Relaxed structures: CeFe4As12

One point defect at a time was put into CeFe4As12: Fe vacancy; N interstitial. The perfect cell has 34 atoms. Its lattice was held, and the atoms relaxed.

CeFe4As12 (Im-3), relaxed in PBEsol (our DFT code):
{"group": "Im-3", "cell": {"a": 8.205}, "sites": [["As", "24g", 0, 0.3422, 0.1568], ["Ce", "2a", 0, 0, 0], ["Fe", "8c", 0.25, 0.25, 0.25]]}

CeFe4As12 (Im-3), relaxed in r2SCAN (VASP):
{"group": "Im-3", "cell": {"a": 8.261}, "sites": [["As", "24g", 0, 0.3431, 0.1555], ["Ce", "2a", 0, 0, 0], ["Fe", "8c", 0.25, 0.25, 0.25]]}

A neutral Fe vacancy in CeFe4As12 (Im-3), 34-atom cell, spin-polarized, relaxed in PBEsol (our DFT code):
{"group": "R-3", "cell": {"a": 11.603, "c": 14.211}, "sites": [["As", "18f", 0.0092, 0.8338, 0.5839], ["As", "18f", 0.0094, 0.8342, 0.0816], ["As", "18f", 0.0511, 0.4464, 0.8547], ["As", "18f", 0.0541, 0.4488, 0.3553], ["Ce", "6c", 0, 0, 0.2481], ["Fe", "3b", 0, 0, 0.5], ["Fe", "9d", 0, 0.5, 0.5], ["Fe", "9e", 0, 0.5, 0]]}

A neutral N interstitial in CeFe4As12 (Im-3), 34-atom cell, spin-polarized, relaxed in PBEsol (our DFT code):
{"group": "R3", "cell": {"a": 11.603, "c": 14.211}, "sites": [["As", "9b", 0.0097, 0.8324, 0.8373], ["As", "9b", 0.0109, 0.8312, 0.3307], ["As", "9b", 0.0523, 0.4479, 0.6067], ["As", "9b", 0.0568, 0.4507, 0.1077], ["As", "9b", 0.1154, 0.7287, 0.7301], ["As", "9b", 0.1154, 0.7276, 0.2302], ["As", "9b", 0.1656, 0.4859, 0.3325], ["As", "9b", 0.1661, 0.4907, 0.8336], ["Ce", "3a", 0, 0, 0.003], ["Ce", "3a", 0, 0, 0.4791], ["Fe", "3a", 0, 0, 0.2484], ["Fe", "3a", 0, 0, 0.7567], ["Fe", "9b", 0.1659, 0.8315, 0.0846], ["Fe", "9b", 0.1668, 0.3337, 0.5859], ["N", "3a", 0, 0, 0.6279]]}

A neutral N interstitial in CeFe4As12 (Im-3), 34-atom cell, spin-polarized, relaxed in r2SCAN (VASP):
{"group": "R3", "cell": {"a": 11.682, "c": 14.308}, "sites": [["As", "9b", 0.011, 0.8328, 0.8373], ["As", "9b", 0.0122, 0.8315, 0.3313], ["As", "9b", 0.0521, 0.4482, 0.6059], ["As", "9b", 0.057, 0.4517, 0.1069], ["As", "9b", 0.1157, 0.7286, 0.2313], ["As", "9b", 0.1159, 0.7296, 0.731], ["As", "9b", 0.1664, 0.4896, 0.8337], ["As", "9b", 0.1671, 0.4864, 0.3317], ["Ce", "3a", 0, 0, 0.0028], ["Ce", "3a", 0, 0, 0.4787], ["Fe", "3a", 0, 0, 0.2485], ["Fe", "3a", 0, 0, 0.7568], ["Fe", "9b", 0.1658, 0.8318, 0.0846], ["Fe", "9b", 0.1667, 0.833, 0.586], ["N", "3a", 0, 0, 0.6271]]}
